Relaxed structures: Cu2Ga2SeTe3

In Cu2Ga2SeTe3, every Cu atom was replaced by Li or Au. Each began in the structure of Cu2Ga2SeTe3, and the atoms and the lattice relaxed within its symmetry.

Cu2Ga2SeTe3 (C2), relaxed in PBEsol (our DFT code):
{"group": "C2", "cell": {"a": 13.082, "b": 5.885, "c": 5.88, "beta": 116.32}, "sites": [["Cu", "4c", 0.1188, 0.0005, 0.8556], ["Ga", "4c", 0.1216, 0.4752, 0.3823], ["Se", "2b", 0, 0.2286, 0.5], ["Te", "2a", 0, 0.7482, 0], ["Te", "4c", 0.2497, 0.7363, 0.7662]]}

Cu2Ga2SeTe3 (C2), relaxed in LDA (GPAW):
{"group": "C2", "cell": {"a": 12.952, "b": 5.821, "c": 5.818, "beta": 116.35}, "sites": [["Cu", "4c", 0.1193, 0.9997, 0.8571], ["Ga", "4c", 0.1218, 0.4758, 0.3821], ["Se", "2b", 0, 0.227, 0.5], ["Te", "2a", 0, 0.7495, 0], ["Te", "4c", 0.2496, 0.7366, 0.767]]}

Cu2Ga2SeTe3 (C2), relaxed in MS-B86bl (VASP):
{"group": "C2", "cell": {"a": 13.183, "b": 5.958, "c": 5.937, "beta": 116.37}, "sites": [["Cu", "4c", 0.12, 0.9989, 0.8591], ["Ga", "4c", 0.121, 0.4758, 0.3806], ["Se", "2b", 0, 0.2297, 0.5], ["Te", "2a", 0, 0.7489, 0], ["Te", "4c", 0.2495, 0.7364, 0.7653]]}

Cu2Ga2SeTe3 (C2), relaxed in revPBE0+SOC (our DFT code):
{"group": "C2", "cell": {"a": 13.231, "b": 6.014, "c": 5.994, "beta": 116.32}, "sites": [["Cu", "4c", 0.1192, 0.9999, 0.8558], ["Ga", "4c", 0.1216, 0.4763, 0.3817], ["Se", "2b", 0, 0.2399, 0.5], ["Te", "2a", 0, 0.7384, 0], ["Te", "4c", 0.2499, 0.7351, 0.7574]]}

Cu2Ga2SeTe3 (C2), relaxed in vdW-DF-cx (SIESTA):
{"group": "C2", "cell": {"a": 13.295, "b": 5.972, "c": 5.959, "beta": 116.25}, "sites": [["Cu", "4c", 0.1183, 0.0003, 0.853], ["Ga", "4c", 0.1221, 0.4755, 0.3808], ["Se", "2b", 0, 0.2329, 0.5], ["Te", "2a", 0, 0.747, 0], ["Te", "4c", 0.2496, 0.7346, 0.7655]]}

Li2Ga2SeTe3 (C2), relaxed in revPBE0+SOC (our DFT code):
{"group": "C2", "cell": {"a": 13.113, "b": 6.344, "c": 6.245, "beta": 117.16}, "sites": [["Ga", "4c", 0.1222, 0.4765, 0.3814], ["Li", "4c", 0.1147, 0.0047, 0.8478], ["Se", "2b", 0, 0.2636, 0.5], ["Te", "2a", 0, 0.7114, 0], ["Te", "4c", 0.2494, 0.7317, 0.7373]]}

Li2Ga2SeTe3 (C2), relaxed in vdW-DF-cx (SIESTA):
{"group": "C2", "cell": {"a": 13.101, "b": 6.337, "c": 6.203, "beta": 116.97}, "sites": [["Ga", "4c", 0.1234, 0.4761, 0.381], ["Li", "4c", 0.1131, 0.005, 0.845], ["Se", "2b", 0, 0.2592, 0.5], ["Te", "2a", 0, 0.717, 0], ["Te", "4c", 0.249, 0.7311, 0.7448]]}

Au2Ga2SeTe3 (C2), relaxed in PBEsol (our DFT code):
{"group": "C2", "cell": {"a": 13.423, "b": 6.127, "c": 6.112, "beta": 116.51}, "sites": [["Au", "4c", 0.1212, 0.9994, 0.8663], ["Ga", "4c", 0.1206, 0.4759, 0.3829], ["Se", "2b", 0, 0.2489, 0.5], ["Te", "2a", 0, 0.725, 0], ["Te", "4c", 0.2489, 0.7382, 0.7414]]}

Au2Ga2SeTe3 (C2), relaxed in LDA (GPAW):
{"group": "C2", "cell": {"a": 13.318, "b": 6.065, "c": 6.053, "beta": 116.56}, "sites": [["Au", "4c", 0.1218, 0.998, 0.8684], ["Ga", "4c", 0.1207, 0.4765, 0.383], ["Se", "2b", 0, 0.2484, 0.5], ["Te", "2a", 0, 0.7254, 0], ["Te", "4c", 0.249, 0.739, 0.7411]]}

Au2Ga2SeTe3 (C2), relaxed in revPBE0+SOC (our DFT code):
{"group": "C2", "cell": {"a": 13.512, "b": 6.214, "c": 6.181, "beta": 116.56}, "sites": [["Au", "4c", 0.124, 0.997, 0.8749], ["Ga", "4c", 0.12, 0.4768, 0.3834], ["Se", "2b", 0, 0.2544, 0.5], ["Te", "2a", 0, 0.7195, 0], ["Te", "4c", 0.2487, 0.7396, 0.7357]]}

Au2Ga2SeTe3 (C2), relaxed in HSE06 (our DFT code):
{"group": "C2", "cell": {"a": 13.435, "b": 6.191, "c": 6.16, "beta": 116.58}, "sites": [["Au", "4c", 0.1234, 0.9983, 0.8745], ["Ga", "4c", 0.1202, 0.4763, 0.3835], ["Se", "2b", 0, 0.2543, 0.5], ["Te", "2a", 0, 0.718, 0], ["Te", "4c", 0.2483, 0.7396, 0.7349]]}

Au2Ga2SeTe3 (C2), relaxed in vdW-DF-cx (SIESTA):
{"group": "C2", "cell": {"a": 13.532, "b": 6.261, "c": 6.21, "beta": 116.68}, "sites": [["Au", "4c", 0.1183, 0.0034, 0.875], ["Ga", "4c", 0.1221, 0.4729, 0.3859], ["Se", "2b", 0, 0.2486, 0.5], ["Te", "2a", 0, 0.7149, 0], ["Te", "4c", 0.2456, 0.7423, 0.738]]}
